Computed properties of Hf2Pt2S2Te5Se (Cm)

Hf2Pt2S2Te5Se was modelled from ZrPtSSe3 (Pm; itself made from PtSe2 by substitution) by replacing 83.3% of the Se by Te in an ordered pattern, then replacing Zr by Hf.

Method
We optimised the atoms and lattice with plane-wave PBEsol in our DFT code, keeping the symmetry. We then ran the hybrid HSE06 (VASP) on the result. For comparison we relaxed it with r2SCAN (our DFT code).

Computing times, on virtual CPUs of a shared AMD EPYC server
Method | k-points | One run
PBEsol (our DFT code) | 6×6×6 | 3.4 min on 1 CPU
r2SCAN (our DFT code) | 6×6×6 | 1.9 min on 2 CPUs
HSE06 (our DFT code) | 6×6×6 | 1.9 min on 16 CPUs
HSE06 (VASP) | 6×6×6 | not given
One run is the wall time to compute the 12-atom cell from scratch, at fixed geometry with those k-points, plus any analysis of its bands, orbitals and charges, which differs between methods. HSE06 (VASP) takes its exact exchange from every second k-point along each axis.

The formation energy's elemental references include the S8 molecule. HSE06 tends to make a metal's bands too wide and its moments too large, so a GGA is often nearer to measurement. The density of states is a broadened average over interpolated bands, and can be 20% or more from the value at the Fermi level itself.

Structure
The crystal is monoclinic (Cm). Its primitive cell in POSCAR format:
Hf2Pt2S2Te5Se
1.0
-6.113 -3.7557 0.0144
6.113 -3.7557 -0.0144
-0.0187 3.7557 6.2991
S Te Se Hf Pt
2 5 1 2 2
Direct
0.1968 0.4546 0.6514
0.7054 0.9469 0.6523
0.782 0.5705 0.3525
0.6975 0.9681 0.1694
0.2012 0.4719 0.1694
0.8405 0.5038 0.8466
0.3428 0.0061 0.8466
0.2685 0.0872 0.3557
0.9767 0.9674 0.9441
0.4668 0.464 0.9307
0.0142 0.033 0.5407
0.5077 0.5265 0.5407

Properties
Formation energy (eV/atom): PBEsol gives −0.656, r2SCAN gives −0.741
Volume per atom (Å³): PBEsol gives 24.10, r2SCAN gives 26.63
Bulk modulus (GPa): PBEsol gives 43, r2SCAN gives 24
Density of states within 0.4 eV of E_F (states/eV per atom): PBEsol gives 0.27, HSE06 gives 0.18, r2SCAN gives 0.21

It has no band gap in PBEsol. It has none in HSE06 either. The machine-learned potential SevenNet-l3i5 has no result, as it relaxes the crystal to another structure.

Stability
At 0 K, PBEsol finds no imaginary vibration at the zone centre.